GaAl2F9 (P-3m1)

The starting structure is that of AlF3 (P321), with 1/3 of the Al replaced by Ga in one ordered arrangement.

Method
VASP relaxed the cell in PBE, with PBE PAW potentials (F, Al, Ga_d), a 520 eV cutoff, Gaussian smearing of 0.1 eV. A copy was also relaxed with the machine-learned potential PET-MAD-S 1.6.

Computing times, on virtual CPUs of a shared server
Method | k-points | One run
PBE (VASP) | 5×5×4 | 98 s on 1 CPU
PET-MAD-S 1.6 | n/a | under 1 s on 1 CPU
One run is the wall time to compute the 12-atom cell from scratch, at fixed geometry with those k-points, plus any analysis of its bands, orbitals and charges, which differs between methods.

A machine-learned potential finds that this structure, once disturbed, distorts and gains at least 5 meV per atom.

Structure
The crystal is trigonal (P-3m1). Its primitive cell in POSCAR format:
GaAl2F9
1.0
5.2323 0 0
-2.6161 4.5313 0
0 0 6.4226
F Al Ga
9 2 1
Direct
0.9923 0.4962 0.4928
0.5038 0.0077 0.4928
0.5038 0.4962 0.4928
0.1628 0.3256 0.8405
0.1628 0.8372 0.8405
0.6744 0.8372 0.8405
0.8333 0.1667 0.1667
0.3333 0.1667 0.1667
0.8333 0.6667 0.1667
0 0 0.0063
0.6667 0.3333 0.327
0.3333 0.6667 0.6667

Properties
Property | Method and value
Band gap (eV) | PBE gives 5.88
Formation energy (eV/atom) | PBE gives −3.210, PET-MAD-S 1.6 gives −3.536
Volume per atom (Å³) | PBE gives 12.69, PET-MAD-S 1.6 gives 12.18
Bulk modulus (GPa) | PET-MAD-S 1.6 gives 129

In PBE the gap is indirect; the valence edge is mainly F p; the conduction edge is mainly Ga s and F s.

Stability
At 0 K, PET-MAD-S 1.6 finds it unstable, with imaginary vibration in a supercell of 48 atoms (down to 85i cm⁻¹).